Relaxed structures: CoCu2

Films of CoCu2 with (11-20) faces were cut to different thicknesses. Each has the bulk's composition, and bare surfaces. The in-plane lattice was held at the bulk's, and all atoms relaxed.

CoCu2 (P-6m2), spin-polarized, relaxed in PBEsol:
{"group": "P-6m2", "cell": {"a": 2.473, "c": 12.475}, "sites": [["Co", "2i", "2/3", "1/3", 0.3338], ["Cu", "1d", "1/3", "2/3", 0.5], ["Cu", "1e", "2/3", "1/3", 0], ["Cu", "2h", "1/3", "2/3", 0.168]]}

The (11-20) surface of CoCu2 (P-6m2), 3.7 Å film, spin-polarized, relaxed in r2SCAN:
18
Lattice="12.6198 0 0 0 4.3162 0 0 0 15.4733" pbc="T T F"
Cu 2.089 0.703 6.528
Cu 6.31 0.67 6.536
Cu 10.53 0.703 6.528
Cu 0 3.576 6.523
Co 4.192 3.657 6.639
Co 8.428 3.657 6.639
Cu 0 1.417 7.737
Co 4.193 1.486 7.737
Co 8.426 1.486 7.737
Cu 6.31 2.819 7.737
Cu 2.058 2.853 7.737
Cu 10.561 2.853 7.737
Co 4.192 3.657 8.834
Co 8.428 3.657 8.834
Cu 2.089 0.703 8.945
Cu 6.31 0.67 8.937
Cu 10.53 0.703 8.945
Cu 0 3.576 8.95

The (11-20) surface of CoCu2 (P-6m2), 3.7 Å film, spin-polarized, relaxed in PBEsol:
18
Lattice="12.4748 0 0 0 4.284 0 0 0 15.4733" pbc="T T F"
Cu 2.091 0.707 6.525
Cu 6.237 0.67 6.539
Cu 10.383 0.707 6.525
Cu 0 3.556 6.523
Co 4.151 3.624 6.676
Co 8.323 3.624 6.676
Cu 0 1.401 7.737
Co 4.143 1.469 7.737
Co 8.331 1.469 7.737
Cu 2.031 2.833 7.737
Cu 6.237 2.777 7.737
Cu 10.444 2.833 7.737
Co 4.151 3.624 8.797
Co 8.323 3.624 8.797
Cu 2.091 0.707 8.949
Cu 6.237 0.67 8.935
Cu 10.383 0.707 8.949
Cu 0 3.556 8.95

The (11-20) surface of CoCu2 (P-6m2), 4.9 Å film, spin-polarized, relaxed in r2SCAN:
24
Lattice="12.6198 0 0 0 4.3162 0 0 0 16.71" pbc="T T F"
Cu 0 3.624 6.542
Cu 2.114 0.707 6.558
Cu 6.31 0.669 6.573
Cu 10.506 0.707 6.558
Co 4.213 3.622 6.662
Co 8.407 3.622 6.662
Cu 0 1.445 7.663
Co 4.178 1.469 7.719
Co 8.441 1.469 7.719
Cu 6.31 2.814 7.68
Cu 2.065 2.875 7.657
Cu 10.555 2.875 7.657
Cu 6.31 0.655 9.03
Cu 0 3.603 9.047
Co 4.178 3.627 8.991
Co 8.441 3.627 8.991
Cu 2.065 0.717 9.053
Cu 10.555 0.717 9.053
Co 4.213 1.464 10.048
Co 8.407 1.464 10.048
Cu 6.31 2.827 10.137
Cu 0 1.466 10.168
Cu 2.114 2.865 10.152
Cu 10.506 2.865 10.152

The (11-20) surface of CoCu2 (P-6m2), 4.9 Å film, spin-polarized, relaxed in PBEsol:
24
Lattice="12.4748 0 0 0 4.284 0 0 0 16.71" pbc="T T F"
Cu 2.084 0.694 6.538
Cu 10.391 0.694 6.538
Cu 0 3.561 6.533
Cu 6.237 0.684 6.555
Co 4.158 3.646 6.716
Co 8.317 3.646 6.716
Cu 0 1.399 7.674
Co 4.139 1.454 7.702
Co 8.336 1.454 7.702
Cu 2.054 2.834 7.67
Cu 6.237 2.805 7.687
Cu 10.421 2.834 7.67
Cu 2.054 0.692 9.04
Cu 6.237 0.663 9.023
Cu 10.421 0.692 9.04
Cu 0 3.541 9.036
Co 4.139 3.596 9.008
Co 8.336 3.596 9.008
Co 4.158 1.504 9.994
Co 8.317 1.504 9.994
Cu 0 1.419 10.177
Cu 2.084 2.836 10.172
Cu 6.237 2.826 10.155
Cu 10.391 2.836 10.172

The (11-20) surface of CoCu2 (P-6m2), 6.2 Å film, spin-polarized, relaxed in r2SCAN:
30
Lattice="12.6198 0 0 0 4.3162 0 0 0 17.9467" pbc="T T F"
Cu 2.113 0.702 6.529
Cu 10.507 0.702 6.529
Cu 0 3.619 6.516
Cu 6.31 0.678 6.551
Co 4.205 3.64 6.672
Co 8.415 3.64 6.672
Cu 0 1.44 7.667
Co 4.192 1.457 7.747
Co 8.427 1.457 7.747
Cu 6.31 2.831 7.697
Cu 2.071 2.869 7.67
Cu 10.549 2.869 7.67
Cu 2.071 0.738 8.973
Cu 6.31 0.686 8.973
Cu 10.548 0.738 8.973
Cu 0 3.573 8.973
Co 4.176 3.602 8.973
Co 8.444 3.602 8.973
Co 4.192 1.457 10.199
Co 8.427 1.457 10.199
Cu 6.31 2.831 10.25
Cu 0 1.44 10.28
Cu 2.071 2.869 10.277
Cu 10.549 2.869 10.277
Co 4.205 3.64 11.274
Co 8.415 3.64 11.274
Cu 2.113 0.702 11.418
Cu 6.31 0.678 11.395
Cu 10.507 0.702 11.418
Cu 0 3.619 11.43

The (11-20) surface of CoCu2 (P-6m2), 6.2 Å film, spin-polarized, relaxed in PBEsol:
30
Lattice="12.4748 0 0 0 4.284 0 0 0 17.9467" pbc="T T F"
Cu 2.098 0.696 6.525
Cu 6.237 0.697 6.542
Cu 10.377 0.696 6.525
Cu 0 3.57 6.518
Co 4.169 3.64 6.714
Co 8.306 3.64 6.714
Cu 0 1.405 7.675
Co 4.149 1.456 7.742
Co 8.326 1.456 7.742
Cu 2.059 2.835 7.676
Cu 6.237 2.813 7.7
Cu 10.416 2.835 7.676
Cu 2.068 0.711 8.973
Cu 6.237 0.686 8.973
Cu 10.406 0.711 8.973
Cu 0 3.524 8.973
Co 4.135 3.575 8.973
Co 8.34 3.575 8.973
Co 4.149 1.456 10.205
Co 8.326 1.456 10.205
Cu 6.237 2.813 10.246
Cu 0 1.405 10.272
Cu 2.059 2.835 10.271
Cu 10.416 2.835 10.271
Co 4.169 3.64 11.233
Co 8.306 3.64 11.233
Cu 2.098 0.696 11.422
Cu 6.237 0.697 11.405
Cu 10.377 0.696 11.422
Cu 0 3.57 11.429

The (11-20) surface of CoCu2 (P-6m2), 7.4 Å film, spin-polarized, relaxed in r2SCAN:
36
Lattice="12.6198 0 0 0 4.3162 0 0 0 19.1834" pbc="T T F"
Cu 2.106 0.706 6.521
Cu 10.513 0.706 6.521
Cu 0 3.606 6.508
Cu 6.31 0.688 6.556
Co 4.193 3.647 6.678
Co 8.427 3.647 6.678
Cu 0 1.431 7.654
Co 4.192 1.46 7.744
Co 8.428 1.46 7.744
Cu 6.31 2.842 7.684
Cu 2.07 2.867 7.658
Cu 10.55 2.867 7.658
Cu 2.081 0.732 8.979
Cu 6.31 0.703 8.993
Cu 10.539 0.732 8.979
Cu 0 3.567 8.975
Co 4.189 3.592 8.998
Co 8.431 3.592 8.998
Cu 0 1.409 10.208
Co 4.189 1.434 10.186
Co 8.431 1.434 10.186
Cu 2.081 2.89 10.205
Cu 6.31 2.861 10.191
Cu 10.539 2.89 10.205
Co 4.192 3.619 11.439
Co 8.428 3.619 11.439
Cu 2.07 0.709 11.525
Cu 6.31 0.684 11.5
Cu 10.55 0.709 11.525
Cu 0 3.589 11.53
Co 4.193 1.489 12.505
Co 8.427 1.489 12.505
Cu 6.31 2.846 12.627
Cu 0 1.448 12.675
Cu 2.106 2.864 12.662
Cu 10.513 2.864 12.662

The (11-20) surface of CoCu2 (P-6m2), 7.4 Å film, spin-polarized, relaxed in PBEsol:
36
Lattice="12.4748 0 0 0 4.284 0 0 0 19.1834" pbc="T T F"
Cu 2.089 0.695 6.521
Cu 10.386 0.695 6.521
Cu 0 3.567 6.508
Cu 6.237 0.69 6.556
Co 4.158 3.652 6.757
Co 8.317 3.652 6.757
Cu 0 1.403 7.662
Co 4.142 1.469 7.723
Co 8.332 1.469 7.723
Cu 2.055 2.832 7.671
Cu 6.237 2.81 7.702
Cu 10.42 2.832 7.671
Cu 2.072 0.707 8.975
Cu 6.237 0.686 8.974
Cu 10.403 0.707 8.975
Cu 0 3.519 8.977
Co 4.149 3.586 9.034
Co 8.325 3.586 9.034
Co 4.149 1.444 10.15
Co 8.325 1.444 10.15
Cu 0 1.377 10.207
Cu 2.072 2.849 10.209
Cu 6.237 2.828 10.209
Cu 10.403 2.849 10.209
Cu 2.055 0.69 11.513
Cu 6.237 0.668 11.481
Cu 10.42 0.69 11.513
Cu 0 3.545 11.522
Co 4.142 3.611 11.46
Co 8.332 3.611 11.46
Co 4.158 1.51 12.426
Co 8.317 1.51 12.426
Cu 6.237 2.832 12.628
Cu 0 1.425 12.675
Cu 2.089 2.837 12.662
Cu 10.386 2.837 12.662
